Crystal record: CrVO3 (R3c)

The starting structure is Materials Project mp-1216392.

VASP relaxed the atoms and the lattice in PBE+U, with PBE PAW potentials (O, V_pv, Cr_pv), a 520 eV cutoff, Gaussian smearing of 0.05 eV, U = 3.25 eV on V d, U = 3.7 eV on Cr d and 6×6×6 k-points along the computed cell's own vectors. r2SCAN was run once at that geometry, with no U, from the same starting spins. Its potential for Cr has the 3p shell in the core. The spins are collinear and spin–orbit coupling is left out, so no moment has an orbital part. An atom's moment is the part within a sphere round it, so the atoms' moments needn't add up to the cell's. In a test, such moments on V to Ni lay typically 0.2 to 0.4 μB from measured ordered moments. In a test, a search of spin orders like the one below ended with antiparallel spins for three in four known antiferromagnets, and with parallel ones for seven in eight ferromagnets.

Computing times, on virtual CPUs of a shared server
Method | k-points | Work | Runs | Total CPU time
PBE+U (VASP) | 6×6×6 | 1 cell of 10 atoms, relaxed | 6 | 23 min
r2SCAN (VASP) | 6×6×6 | 1 cell of 10 atoms, fixed geometry | 1 | 9.6 min
A total includes any relaxation, mostly from another method's geometry, and further runs for band edges, spin states, other properties or references, whose cells and meshes can differ.

The PBE+U formation energy is against the pure elements, each relaxed by the same method but with no U on V or Cr. It includes the fitted corrections of Wang et al. (2021) that the Materials Project uses: −0.687 eV for each O, −1.700 eV for each V and −1.999 eV for each Cr. In a test on known compounds, such values lay typically 0.05 eV per atom from measured enthalpies, and over 0.18 in one case of ten. It doesn't show whether the crystal is stable against other compounds.

Property | Method and value
Net spin moment of the 10-atom cell | PBE+U gives 2.00 μB, r2SCAN gives 2.00 μB
Formation energy | PBE+U gives −2.438 eV/atom
Volume | PBE+U gives 10.49 Å³ per atom

In PBE+U the state given has antiparallel spins that don't cancel, and a gap at the computed k-points. Its spins started with sizes of 3 μB on V and 4 μB on Cr. The crystal was first relaxed from a start with parallel spins, and two other patterns of signs were then tried at that geometry. The lower lay 6 meV per atom of Cr or V below the first state, so it was relaxed in its turn and is the one given. The first had parallel spins, with a net moment of 10.00 μB for this cell. So small a difference leaves the true order open. The relaxation kept the symmetry of the atoms and their starting spins. Any distortions of under 0.02 Å were then averaged out.

The crystal is trigonal (R3c). Its 10-atom cell in fractional coordinates:
a, b, c = 5.51, 5.51, 5.51 Å; α, β, γ = 55.12°, 55.12°, 55.12°
O 0.2548 0.5494 0.9434
O 0.5494 0.9434 0.2548
O 0.9434 0.2548 0.5494
O 0.4434 0.0494 0.7548
O 0.0494 0.7548 0.4434
O 0.7548 0.4434 0.0494
V 0.3511 0.3511 0.3511
V 0.8511 0.8511 0.8511
Cr 0.1513 0.1513 0.1513
Cr 0.6513 0.6513 0.6513

Spin moments in μB, in the same order of atoms:
PBE+U: −0.01 −0.01 −0.01 −0.01 −0.01 −0.01 −1.87 −1.87 2.90 2.90
r2SCAN: 0.01 0.01 0.01 0.01 0.01 0.01 −1.79 −1.79 2.81 2.81